Computed properties of SrPdO3 (Cmcm)

This crystal was derived from CaPdO3 (Cmcm) by replacing Ca by Sr.

Method
The geometry is from r2SCAN (our DFT code, 500 eV cutoff) under symmetry constraints. Single-point runs followed with the hybrid HSE06 (our DFT code). Values from PBEsol (our DFT code) follow a separate relaxation.

Computing times, on virtual CPUs of a shared AMD EPYC server
Method | k-points | One run
r2SCAN (our DFT code) | 8×8×3 | 38 s on 1 CPU
PBEsol (our DFT code) | 8×8×3 | 22 s on 1 CPU
r2SCAN (our DFT code, second run) | 8×8×3 | 20 s on 1 CPU
TASK (VASP) | 8×8×3 | not given
HSE06 (our DFT code) | 5×5×2 | 43 s on 1 CPU
One run is the wall time to compute the 10-atom cell from scratch, at fixed geometry with those k-points, plus any analysis of its bands, orbitals and charges, which differs between methods.

Properties
Property | Method and value
Band gap (eV) | r2SCAN gives 0.86, HSE06 gives 2.12, PBEsol gives 0.52
Formation energy (eV/atom) | r2SCAN gives −1.608, PBEsol gives −1.516
Volume per atom (Å³) | r2SCAN gives 12.26, PBEsol gives 12.06
Bulk modulus (GPa) | PBEsol gives 151
Harmonic-mean electron mass (m_e) | PBEsol gives 1.231
Harmonic-mean hole mass (m_e) | r2SCAN gives 2.14

In r2SCAN the gap is nearly direct; the valence edge is mainly O p and Pd d; the conduction edge is mainly Pd d and O p.

Stability
At 0 K, r2SCAN finds no imaginary vibration at the zone centre.

Structure
The crystal is orthorhombic (Cmcm). Its primitive cell in JSON:
{"lattice_angstrom": [[1.5832, -5.1057, 0.0], [1.5832, 5.1057, 0.0], [0.0, 0.0, 7.5832]], "species": ["O", "O", "O", "O", "O", "O", "Sr", "Sr", "Pd", "Pd"], "fractional": [[0.0681, 0.9319, 0.25], [0.9319, 0.0681, 0.75], [0.623, 0.377, 0.543], [0.377, 0.623, 0.457], [0.377, 0.623, 0.043], [0.623, 0.377, 0.957], [0.7503, 0.2497, 0.25], [0.2497, 0.7503, 0.75], [0.0, 0.0, 0.0], [0.0, 0.0, 0.5]]}

Sr has 8 O at 2.44 to 2.58 Å; Pd has 6 O at 2.02 to 2.05 Å.